Relaxed structures: GaAlBi2

Films of GaAlBi2 with (110) faces were cut to different thicknesses. Each has the bulk's composition, and bare surfaces. The in-plane lattice was held at the bulk's, and all atoms relaxed.

The (110) surface of GaAlBi2 (I-42d), 4.5 Å film, relaxed in r2SCAN (VASP):
8
Lattice="7.7893 -0.001 0 -2.5987 7.343 0 0 0 15.2569" pbc="T T F"
Bi 4.078 2.618 6.195
Bi -1.086 6.279 6.183
Al 3.698 0.145 7.348
Ga 6.289 3.806 7.308
Al 7.592 0.144 7.909
Ga 2.394 3.807 7.949
Bi 0.183 2.618 9.062
Bi 2.809 6.279 9.074

The (110) surface of GaAlBi2 (I-42d), 4.5 Å film, relaxed in PBEsol (VASP):
8
Lattice="7.7671 -0.0001 0 -2.5904 7.3224 0 0 0 15.2569" pbc="T T F"
Bi 4.075 2.609 6.198
Bi -1.077 6.255 6.174
Ga 6.269 3.8 7.318
Al 3.676 0.15 7.369
Al 7.559 0.15 7.888
Ga 2.385 3.8 7.939
Bi 0.191 2.609 9.059
Bi 2.807 6.255 9.083

The (110) surface of GaAlBi2 (I-42d), 6.7 Å film, relaxed in r2SCAN (VASP):
12
Lattice="7.7893 -0.001 0 -2.5987 7.343 0 0 0 17.4971" pbc="T T F"
Bi 3.85 2.79 6.237
Bi -1.337 6.439 6.225
Al 3.674 0.155 6.997
Ga 6.29 3.806 6.972
Ga 2.865 3.48 8.749
Bi 2.813 6.282 8.74
Al -2.303 7.134 8.749
Bi 0.206 2.594 8.758
Ga 3.7 0.143 10.526
Al 6.27 3.827 10.5
Bi 3.844 2.782 11.26
Bi -1.326 6.455 11.272

The (110) surface of GaAlBi2 (I-42d), 6.7 Å film, relaxed in PBEsol (VASP):
12
Lattice="7.7671 -0.0001 0 -2.5904 7.3224 0 0 0 17.4971" pbc="T T F"
Bi 3.824 2.794 6.241
Bi -1.34 6.408 6.219
Ga 6.252 3.794 7.022
Al 3.626 0.176 7.074
Ga 2.889 3.449 8.749
Bi 2.828 6.262 8.746
Al -2.234 7.07 8.749
Bi 0.216 2.568 8.751
Al 6.22 3.845 10.423
Ga 3.684 0.163 10.475
Bi 3.818 2.786 11.256
Bi -1.311 6.449 11.278

The (110) surface of GaAlBi2 (I-42d), 9.0 Å film, relaxed in r2SCAN (VASP):
16
Lattice="7.7893 -0.001 0 -2.5987 7.343 0 0 0 19.7372" pbc="T T F"
Bi 3.853 2.787 6.203
Bi -1.33 6.437 6.17
Al 3.614 0.192 7.081
Ga 6.226 3.855 7.068
Ga 2.75 3.561 8.617
Al -2.424 7.227 8.586
Bi 0.139 2.652 8.832
Bi 2.74 6.329 8.817
Bi 4.04 2.658 10.92
Bi -1.161 6.324 10.906
Ga 1.451 7.232 11.12
Al -1.125 3.555 11.151
Ga 7.526 0.183 12.669
Al 2.315 3.864 12.657
Bi 2.553 6.458 13.534
Bi -0.031 2.765 13.567

The (110) surface of GaAlBi2 (I-42d), 9.0 Å film, relaxed in PBEsol (VASP):
16
Lattice="7.7671 -0.0001 0 -2.5904 7.3224 0 0 0 19.7372" pbc="T T F"
Bi 3.846 2.785 6.206
Bi -1.324 6.408 6.169
Al 3.579 0.211 7.134
Ga 6.203 3.847 7.108
Ga 2.747 3.554 8.607
Al -2.408 7.196 8.578
Bi 0.149 2.637 8.846
Bi 2.736 6.312 8.841
Bi 4.032 2.651 10.896
Bi -1.146 6.298 10.891
Ga 1.451 7.215 11.131
Al -1.113 3.534 11.159
Ga 7.498 0.186 12.629
Al 2.283 3.872 12.603
Bi 2.551 6.446 13.531
Bi -0.029 2.747 13.568
